Monoclinic In3GaAlPAs4 from first principles

This crystal was built from Ga4AlPAs4 (Imm2; itself made from GaAs by substitution) by replacing 75% of the Ga by In in an ordered pattern.

VASP relaxed the cell in r2SCAN, with PBE PAW potentials (Al, P, Ga_d, As, In_d), a 450 eV cutoff, Gaussian smearing of 0.02 eV. That geometry also served for the hybrid r2SCANh (VASP). A copy was also relaxed with PBEsol (VASP).

Computing times, on virtual CPUs of a shared Intel Xeon server
Method | k-points | One run
r2SCAN (VASP) | 6×6×6 | 3.4 min on 6 CPUs
PBEsol (VASP) | 6×6×6 | 3.7 min on 2 CPUs
LAK (VASP) | 6×6×6 | 15 min on 2 CPUs
r2SCANh (VASP) | 3×3×3 | 5.4 min on 8 CPUs
One run is the wall time to compute the 10-atom cell from scratch, at fixed geometry with those k-points, plus any analysis of its bands, orbitals and charges, which differs between methods.

The formation energy's elemental references include orthorhombic P.

Property | Method and value
Band gap (eV) | r2SCAN gives 0.71, r2SCANh gives 1.19, PBEsol gives 0.22
Formation energy (eV/atom) | r2SCAN gives −0.443, PBEsol gives −0.264
Volume per atom (Å³) | r2SCAN gives 25.50, PBEsol gives 25.33
Harmonic-mean electron mass (m_e) | r2SCAN gives 0.057

In r2SCAN the gap is direct; the valence edge is mainly As p; the conduction edge is mainly As s and In s. The tight-binding model GFN1-xTB has no result, as it failed a test of convergence.

At 0 K, the machine-learned potential PET-OMat-S finds no imaginary vibration in a supercell of 80 atoms. Its r2SCAN energy of mixing from Ga4AlPAs4 and In4AlPAs4 in the Imm2 structure is +7 meV/atom.

Monoclinic, Cm (No. 8), with a = 21.639 Å, b = 4.151 Å, c = 5.899 Å, β = 105.7°
Al 2a (0.0023, 0, 0.015)
P 2a (0.5002, 0, 0.226)
In 2a (0.7991, 0, 0.795), 2a (0.4037, 0, 0.401), 2a (0.5971, 0, 0.593)
Ga 2a (0.1976, 0, 0.193)
As 2a (0.0984, 0, 0.867), 2a (0.6985, 0, 0.426), 2a (0.2954, 0, 0.060), 2a (0.9076, 0, 0.674)